Relaxed structures: Ti2Pt3Se10

Sheets with different numbers of layers were taken from layered Ti2Pt3Se10, stacked as in the bulk. Each sheet stands free in vacuum, and its atoms and in-plane lattice relaxed.

Ti2Pt3Se10 (C2/m), relaxed in rVV10:
{"group": "C2/m", "cell": {"a": 22.119, "b": 3.735, "c": 8.549, "beta": 107.6}, "sites": [["Pt", "2c", 0, 0, 0.5], ["Pt", "4i", 0.1026, 0.5, 0.2897], ["Se", "4i", 0.02, 0, 0.2184], ["Se", "4i", 0.0828, 0.5, 0.5692], ["Se", "4i", 0.1131, 0.5, 0.9935], ["Se", "4i", 0.1858, 0, 0.3779], ["Se", "4i", 0.2162, 0, 0.8053], ["Ti", "4i", 0.1987, 0, 0.0862]]}

A sheet of Ti2Pt3Se10 (C2/m), 1 layer, relaxed in r2SCAN+D3(BJ):
15
Lattice="15.5591 -0.0066 0 -0.4254 3.6198 0 0 0 16.1792" pbc="T T F"
Se 13.275 1.56 6.498
Se 9.953 3.004 6.623
Se 0.998 0.117 6.722
Se 7.198 0.846 6.68
Se 3.961 2.3 6.769
Ti 12.061 3.252 7.985
Pt 3.089 0.363 8.09
Pt 15.272 1.795 8.059
Pt 6.04 2.545 8.12
Ti 9.251 1.087 8.195
Se 1.792 2.046 9.41
Se 5.18 0.609 9.457
Se 14.114 3.493 9.499
Se 11.359 1.335 9.557
Se 8.037 2.779 9.682

A sheet of Ti2Pt3Se10 (C2/m), 1 layer, relaxed in rVV10:
15
Lattice="15.7889 -0.0113 0 -0.4327 3.6824 0 0 0 16.1792" pbc="T T F"
Se 13.446 1.58 6.446
Se 10.083 3.051 6.608
Se 1.009 0.119 6.682
Se 7.337 0.862 6.669
Se 4.032 2.34 6.745
Pt 15.478 1.819 8.046
Ti 12.222 3.303 7.95
Pt 3.135 0.368 8.09
Pt 6.147 2.589 8.133
Ti 9.404 1.105 8.229
Se 1.805 2.079 9.434
Se 5.26 0.618 9.498
Se 14.289 3.546 9.51
Se 11.543 1.356 9.571
Se 8.179 2.828 9.733

A sheet of Ti2Pt3Se10 (C2/m), 2 layers, relaxed in r2SCAN+D3(BJ):
30
Lattice="15.6041 -0.0038 0 -0.4259 3.6248 0 0 0 21.8451" pbc="T T F"
Se 13.34 1.568 6.433
Se 9.976 3.01 6.502
Se 7.193 0.845 6.604
Se 1.021 0.12 6.712
Se 3.962 2.303 6.765
Ti 12.068 3.256 7.884
Pt 15.318 1.8 8.028
Pt 3.099 0.364 8.095
Ti 9.264 1.089 8.074
Pt 6.062 2.55 8.077
Se 5.223 0.614 9.419
Se 11.371 1.336 9.438
Se 1.788 2.048 9.399
Se 14.112 3.496 9.424
Se 8.098 2.789 9.585
Se 3.869 2.292 12.26
Se 1.021 0.12 12.408
Se 7.17 0.842 12.426
Se 13.459 1.581 12.421
Se 10.179 3.034 12.446
Ti 3.129 0.368 13.771
Pt 9.293 1.092 13.751
Pt 5.905 2.531 13.768
Pt 12.253 3.277 13.817
Ti -0.101 1.826 13.961
Se 11.372 1.336 15.133
Se 8.005 2.778 15.08
Se 5.2 0.611 15.241
Se 1.991 2.071 15.343
Se 14.231 3.51 15.412

A sheet of Ti2Pt3Se10 (C2/m), 2 layers, relaxed in rVV10:
30
Lattice="15.8802 -0.0062 0 -0.434 3.6935 0 0 0 21.8451" pbc="T T F"
Se 13.548 1.592 6.437
Se 10.131 3.063 6.496
Se 7.342 0.863 6.591
Se 1.035 0.122 6.71
Se 4.044 2.347 6.764
Ti 12.235 3.31 7.886
Pt 3.158 0.371 8.122
Ti 9.412 1.106 8.101
Pt 15.573 1.83 8.054
Pt 6.193 2.6 8.103
Se 5.33 0.626 9.472
Se 11.561 1.359 9.475
Se 1.816 2.086 9.45
Se 14.322 3.555 9.461
Se 8.268 2.844 9.65
Se 3.91 2.332 12.195
Se 1.051 0.123 12.37
Se 7.282 0.856 12.373
Se 13.736 1.614 12.385
Se 10.362 3.09 12.395
Ti 3.199 0.376 13.744
Pt 9.454 1.111 13.723
Pt 5.985 2.575 13.742
Pt 12.485 3.339 13.792
Ti -0.057 1.866 13.959
Se 11.577 1.36 15.136
Se 8.134 2.828 15.081
Se 5.27 0.619 15.254
Se 2.047 2.113 15.349
Se 14.51 3.577 15.408
